Relaxed structures: ScN

Films of ScN with (110) faces were cut to different thicknesses. Each has the bulk's composition, and bare surfaces. The in-plane lattice was held at the bulk's, and all atoms relaxed.

The (110) surface of ScN (Fm-3m), 14.2 Å film, relaxed in PBEsol (Quantum ESPRESSO):
18
Lattice="3.1573 0 0 0 4.4651 0 0 0 25.6505" pbc="T T F"
N 1.579 0 6.613
Sc 1.579 2.233 6.626
Sc 0 0 8.009
N 0 2.233 8.001
N 1.579 0 9.701
Sc 1.579 2.233 9.702
Sc 0 0 11.232
N 0 2.233 11.226
N 1.579 0 12.825
Sc 1.579 2.233 12.825
Sc 0 0 14.419
N 0 2.233 14.424
N 1.579 0 15.95
Sc 1.579 2.233 15.949
Sc 0 0 17.641
N 0 2.233 17.649
N 1.579 0 19.038
Sc 1.579 2.233 19.024
